Crystal record: CuGeSSe (Pmn21)

CuGeSSe was built from SnGeSSe (Pmn21; itself made from GeSe by substitution) by replacing Sn by Cu.

VASP relaxed the cell in rev-vdW-DF2, with PBE PAW potentials (S, Cu, Ge_d, Se), a 500 eV cutoff, Gaussian smearing of 0.1 eV.

Computing times, on virtual CPUs of a shared server
Method | k-points | One run
rev-vdW-DF2 (VASP) | 9×3×8 | 3.3 min on 6 CPUs
r2SCAN+rVV10 (VASP) | 9×3×8 | 16 min on 4 CPUs
One run is the wall time to compute the 8-atom cell from scratch, at fixed geometry with those k-points, plus any analysis of its bands, orbitals and charges, which differs between methods.

An atom moved by 1.7 Å as the cell relaxed, so its bonds may not be those that it was built with. The cell's proportions changed by 25% as it relaxed. The density of states is a broadened average over interpolated bands, and can be 20% or more from the value at the Fermi level itself. The formation energy's elemental references include the S8 molecule.

Orthorhombic, Pmn21 (No. 31), with a = 3.821 Å, b = 9.579 Å, c = 4.647 Å
S 2a (0, 0.897, 0.359)
Ge 2a (0, 0.658, 0.201)
Se 2a (0, 0.327, 0.335)
Cu 2a (0, 0.097, 0.106)

Method | Formation energy (eV/atom) | Volume per atom (Å³) | Density of states at E_F (states/eV per atom)
rev-vdW-DF2 | −0.250 | 21.26 | 0.44

It has no band gap in rev-vdW-DF2, and the states at the Fermi level are mainly Cu d and S p.